Crystal record: PtGeO (Pca21)

PtGeO was derived from PtGeS (Pca21) by replacing S by O.

VASP relaxed the cell in r2SCAN, with PBE PAW potentials (O, Ge_d, Pt), a 520 eV cutoff, Gaussian smearing of 0.02 eV. That geometry also served for the hybrid HSE06 (VASP). A copy was also relaxed with PBEsol (VASP) and the machine-learned potential MACE-MPA-0.

Computing times, on virtual CPUs of a shared Intel Xeon server
Method | k-points | One run
r2SCAN (VASP) | 4×4×4 | 3.6 min on 2 CPUs
PBEsol (VASP) | 4×4×4 | 2.7 min on 1 CPU
mBJ (VASP) | 4×4×4 | 19 min on 1 CPU
HLE17 (VASP) | 4×4×4 | 6.9 min on 1 CPU
HSE06 (VASP) | 3×3×3 | 8.6 min on 16 CPUs
MACE-MPA-0 | n/a | under 1 s on 1 CPU
One run is the wall time to compute the 12-atom cell from scratch, at fixed geometry with those k-points, plus any analysis of its bands, orbitals and charges, which differs between methods. Semilocal runs correct the energies, forces and stresses of HSE06 (VASP) for a coarse k-mesh, and a single run's time leaves them out.

Spin-orbit coupling is left out of the properties listed below, though the crystal holds Pt. The HSE06 k-mesh is coarse, which can put its gap about 0.05 eV off.

The crystal is orthorhombic (Pca21). Its primitive cell in extended XYZ format, in Å:
12
Lattice="5.5132 0 0 0 5.5434 0 0 0 5.4829" pbc="T T T"
O 0.546 3.568 0.499
O 4.967 1.976 3.24
O 2.21 3.568 3.24
O 3.303 1.976 0.499
Ge 0.509 0.845 2.241
Ge 5.004 4.699 4.982
Ge 2.248 0.845 4.982
Ge 3.265 4.699 2.241
Pt 5.5 1.446 5.472
Pt 0.013 4.098 2.731
Pt 2.77 1.446 2.731
Pt 2.743 4.098 5.472

Property | r2SCAN | HSE06 | PBEsol | MACE-MPA-0
Band gap (eV) | 1.29 | 1.84 | 1.01 | n/a
Formation energy (eV/atom) | −0.930 | n/a | −0.863 | −0.781
Volume per atom (Å³) | 13.96 | n/a | 13.72 | 14.57
Mean static permittivity | n/a | n/a | 23.9 | n/a
Bulk modulus (GPa) | 164 | n/a | 171 | 122
Harmonic-mean electron mass (m_e) | 0.282 | 0.279 | 0.278 | n/a

In r2SCAN the gap is indirect; the valence edge is mainly O p and Pt d; the conduction edge is mainly Pt d.

At 0 K, PBEsol finds no imaginary vibration at the zone centre.